Relaxed structures: CuAlO2

A uniaxial stress strained CuAlO2 along [11-20]. Positive strain is tensile. The atoms and the rest of the lattice relaxed, so that the only stress is the imposed one.

CuAlO2 (R-3m), -0.75% uniaxial strain along [11-20], relaxed in PBEsol (VASP):
{"group": "C2/m", "cell": {"a": 4.945, "b": 2.829, "c": 5.883, "beta": 106.25}, "sites": [["Al", "2d", 0, 0.5, 0.5], ["Cu", "2a", 0, 0, 0], ["O", "4i", 0.1097, 0, 0.3286]]}

CuAlO2 (R-3m), +0.75% uniaxial strain along [11-20], relaxed in PBEsol (VASP):
{"group": "C2/m", "cell": {"a": 4.929, "b": 2.872, "c": 5.872, "beta": 106.28}, "sites": [["Al", "2d", 0, 0.5, 0.5], ["Cu", "2a", 0, 0, 0], ["O", "4i", 0.1095, 0, 0.3291]]}

CuAlO2 (R-3m), +1.5% uniaxial strain along [11-20], relaxed in PBEsol (VASP):
{"group": "C2/m", "cell": {"a": 4.921, "b": 2.893, "c": 5.867, "beta": 106.29}, "sites": [["Al", "2d", 0, 0.5, 0.5], ["Cu", "2a", 0, 0, 0], ["O", "4i", 0.1095, 0, 0.3294]]}

CuAlO2 (R-3m), +1.5% uniaxial strain along [11-20], other dimensions held, relaxed in PBEsol (VASP):
{"group": "C2/m", "cell": {"a": 4.938, "b": 2.893, "c": 5.877, "beta": 106.26}, "sites": [["Al", "2d", 0, 0.5, 0.5], ["Cu", "2a", 0, 0, 0], ["O", "4i", 0.1097, 0, 0.3294]]}
